TaNb6P7 (P-6m2)

This crystal was built from TaNb6N7 (P-6m2; itself made from NbN by substitution) by replacing N by P.

Structure relaxed by PBE in the program VASP. Relaxed separately: the machine-learned potential PET-MAD-S 1.6.

Computing times, on virtual CPUs of a shared server
Method | k-points | One run
PBE (VASP) | 8×8×1 | 4.5 min on 1 CPU
PET-MAD-S 1.6 | n/a | 1 s on 1 CPU
One run is the wall time to compute the 14-atom cell from scratch, at fixed geometry with those k-points, plus any analysis of its bands, orbitals and charges, which differs between methods.

The formation energy's elemental references include orthorhombic P.

data_TaNb6P7
_symmetry_space_group_name_H-M 'P-6m2'
_symmetry_Int_Tables_number 187
_cell_length_a 3.328
_cell_length_b 3.328
_cell_length_c 23.36
_cell_angle_alpha 90
_cell_angle_beta 90
_cell_angle_gamma 120
loop_
_atom_site_label
_atom_site_fract_x
_atom_site_fract_y
_atom_site_fract_z
P1 0.3333 0.6667 0.0715
P2 0.3333 0.6667 0.2143
P3 0.3333 0.6667 0.3571
P4 0.3333 0.6667 0.5
Nb1 0.6667 0.3333 0.1428
Nb2 0.6667 0.3333 0.2857
Nb3 0.6667 0.3333 0.4286
Ta1 0.6667 0.3333 0

Ta has 6 P at 2.55 Å; Nb has 6 P at 2.54 to 2.55 Å.

At 0 K, PET-MAD-S 1.6 finds no imaginary vibration in a supercell of 56 atoms.

Property | PBE | PET-MAD-S 1.6
Formation energy (eV/atom) | −1.010 | −1.102
Volume per atom (Å³) | 16.01 | 15.93
Bulk modulus (GPa) | n/a | 170

It has no band gap in PBE.